Relaxed structures: NbWRu2O8

One point defect at a time was put into NbWRu2O8: O vacancy (next to 2 Ru and 1 W); Ru vacancy (site 1 of 2); Ru vacancy (site 2 of 2). The perfect cell has 36 atoms. Its lattice was held, and the atoms relaxed.

NbWRu2O8 (Pmmm), relaxed in r2SCAN (VASP):
{"group": "Pmmm", "cell": {"a": 2.939, "b": 6.719, "c": 6.759}, "sites": [["Nb", "1d", 0.5, 0, 0.5], ["O", "2o", 0.5, 0.2135, 0], ["O", "2p", 0.5, 0.2939, 0.5], ["O", "2q", 0, 0, 0.3019], ["O", "2r", 0, 0.5, 0.2009], ["Ru", "1a", 0, 0, 0], ["Ru", "1g", 0, 0.5, 0.5], ["W", "1f", 0.5, 0.5, 0]]}

NbWRu2O8 (Pmmm), relaxed in PBEsol (VASP):
{"group": "Pmmm", "cell": {"a": 2.864, "b": 6.746, "c": 6.777}, "sites": [["Nb", "1d", 0.5, 0, 0.5], ["O", "2o", 0.5, 0.2133, 0], ["O", "2p", 0.5, 0.2933, 0.5], ["O", "2q", 0, 0, 0.2949], ["O", "2r", 0, 0.5, 0.2057], ["Ru", "1a", 0, 0, 0], ["Ru", "1g", 0, 0.5, 0.5], ["W", "1f", 0.5, 0.5, 0]]}

A neutral O vacancy (next to 2 Ru and 1 W) in NbWRu2O8 (Pmmm), 36-atom cell, relaxed in r2SCAN (VASP):
{"group": "Pmm2", "cell": {"a": 6.759, "b": 8.816, "c": 6.719}, "sites": [["Nb", "1c", 0.5, 0, 0.0021], ["Nb", "2h", 0.5, 0.3327, 0.0038], ["O", "1a", 0, 0, 0.196], ["O", "1c", 0.5, 0, 0.2903], ["O", "1c", 0.5, 0, 0.7158], ["O", "2f", 0.2146, 0.5, 0.5031], ["O", "2f", 0.3027, 0.5, 0.0012], ["O", "2g", 0, 0.3315, 0.7843], ["O", "2g", 0, 0.3382, 0.2172], ["O", "2h", 0.5, 0.3261, 0.301], ["O", "2h", 0.5, 0.3262, 0.7043], ["O", "4i", 0.1929, 0.1581, 0.5044], ["O", "4i", 0.3007, 0.168, 0.001], ["Ru", "1b", 0, 0.5, 0.9957], ["Ru", "1d", 0.5, 0.5, 0.5045], ["Ru", "2g", 0, 0.164, 0.9914], ["Ru", "2h", 0.5, 0.157, 0.5041], ["W", "1a", 0, 0, 0.4738], ["W", "2g", 0, 0.3496, 0.4967]]}

A neutral O vacancy (next to 2 Ru and 1 W) in NbWRu2O8 (Pmmm), 36-atom cell, relaxed in PBEsol (VASP):
{"group": "Pmm2", "cell": {"a": 6.777, "b": 8.592, "c": 6.746}, "sites": [["Nb", "1c", 0.5, 0, 0.0045], ["Nb", "2h", 0.5, 0.3333, 0.0058], ["O", "1a", 0, 0, 0.1953], ["O", "1c", 0.5, 0, 0.292], ["O", "1c", 0.5, 0, 0.7178], ["O", "2f", 0.2147, 0.5, 0.5032], ["O", "2f", 0.295, 0.5, 0.0014], ["O", "2g", 0, 0.3328, 0.7832], ["O", "2g", 0, 0.3392, 0.2151], ["O", "2h", 0.5, 0.3267, 0.3013], ["O", "2h", 0.5, 0.3271, 0.7064], ["O", "4i", 0.1997, 0.1595, 0.5051], ["O", "4i", 0.2933, 0.1672, 0.0004], ["Ru", "1b", 0, 0.5, 0.9929], ["Ru", "1d", 0.5, 0.5, 0.5062], ["Ru", "2g", 0, 0.1652, 0.9894], ["Ru", "2h", 0.5, 0.1573, 0.5063], ["W", "1a", 0, 0, 0.472], ["W", "2g", 0, 0.3438, 0.4935]]}

A neutral Ru vacancy (site 1 of 2) in NbWRu2O8 (Pmmm), 36-atom cell, relaxed in r2SCAN (VASP):
{"group": "Pmmm", "cell": {"a": 6.719, "b": 6.759, "c": 8.816}, "sites": [["Nb", "1g", 0, 0.5, 0.5], ["Nb", "2r", 0, 0.5, 0.1604], ["O", "2j", 0.2058, 0, 0.5], ["O", "2l", 0.2882, 0.5, 0.5], ["O", "2m", 0, 0.3116, 0], ["O", "2o", 0.5, 0.2145, 0], ["O", "4u", 0, 0.3016, 0.3355], ["O", "4v", 0.5, 0.1988, 0.345], ["O", "4w", 0.2263, 0, 0.1883], ["O", "4x", 0.3021, 0.5, 0.176], ["Ru", "1f", 0.5, 0.5, 0], ["Ru", "2q", 0, 0, 0.3295], ["Ru", "2t", 0.5, 0.5, 0.3464], ["W", "1d", 0.5, 0, 0.5], ["W", "2s", 0.5, 0, 0.1533]]}

A neutral Ru vacancy (site 1 of 2) in NbWRu2O8 (Pmmm), 36-atom cell, relaxed in PBEsol (VASP):
{"group": "Pmmm", "cell": {"a": 6.746, "b": 6.777, "c": 8.592}, "sites": [["Nb", "1g", 0, 0.5, 0.5], ["Nb", "2r", 0, 0.5, 0.1624], ["O", "2j", 0.2091, 0, 0.5], ["O", "2l", 0.2884, 0.5, 0.5], ["O", "2m", 0, 0.31, 0], ["O", "2o", 0.5, 0.2139, 0], ["O", "4u", 0, 0.2962, 0.3355], ["O", "4v", 0.5, 0.2047, 0.3433], ["O", "4w", 0.2253, 0, 0.1905], ["O", "4x", 0.2994, 0.5, 0.1742], ["Ru", "1f", 0.5, 0.5, 0], ["Ru", "2q", 0, 0, 0.3318], ["Ru", "2t", 0.5, 0.5, 0.3432], ["W", "1d", 0.5, 0, 0.5], ["W", "2s", 0.5, 0, 0.1581]]}

A neutral Ru vacancy (site 2 of 2) in NbWRu2O8 (Pmmm), 36-atom cell, relaxed in r2SCAN (VASP):
{"group": "Pmmm", "cell": {"a": 6.719, "b": 6.759, "c": 8.816}, "sites": [["Nb", "1g", 0, 0.5, 0.5], ["Nb", "2r", 0, 0.5, 0.1657], ["O", "2j", 0.2153, 0, 0.5], ["O", "2l", 0.3111, 0.5, 0.5], ["O", "2m", 0, 0.2995, 0], ["O", "2o", 0.5, 0.1841, 0], ["O", "4u", 0, 0.2997, 0.3401], ["O", "4v", 0.5, 0.2, 0.331], ["O", "4w", 0.211, 0, 0.1707], ["O", "4x", 0.2836, 0.5, 0.1902], ["Ru", "1a", 0, 0, 0], ["Ru", "2q", 0, 0, 0.3361], ["Ru", "2t", 0.5, 0.5, 0.3216], ["W", "1d", 0.5, 0, 0.5], ["W", "2s", 0.5, 0, 0.1659]]}

A neutral Ru vacancy (site 2 of 2) in NbWRu2O8 (Pmmm), 36-atom cell, relaxed in PBEsol (VASP):
{"group": "Pmmm", "cell": {"a": 6.746, "b": 6.777, "c": 8.592}, "sites": [["Nb", "1g", 0, 0.5, 0.5], ["Nb", "2r", 0, 0.5, 0.1649], ["O", "2j", 0.2167, 0, 0.5], ["O", "2l", 0.3063, 0.5, 0.5], ["O", "2m", 0, 0.2911, 0], ["O", "2o", 0.5, 0.182, 0], ["O", "4u", 0, 0.2932, 0.3396], ["O", "4v", 0.5, 0.2095, 0.3299], ["O", "4w", 0.2088, 0, 0.1727], ["O", "4x", 0.2841, 0.5, 0.1901], ["Ru", "1a", 0, 0, 0], ["Ru", "2q", 0, 0, 0.3386], ["Ru", "2t", 0.5, 0.5, 0.3234], ["W", "1d", 0.5, 0, 0.5], ["W", "2s", 0.5, 0, 0.1716]]}
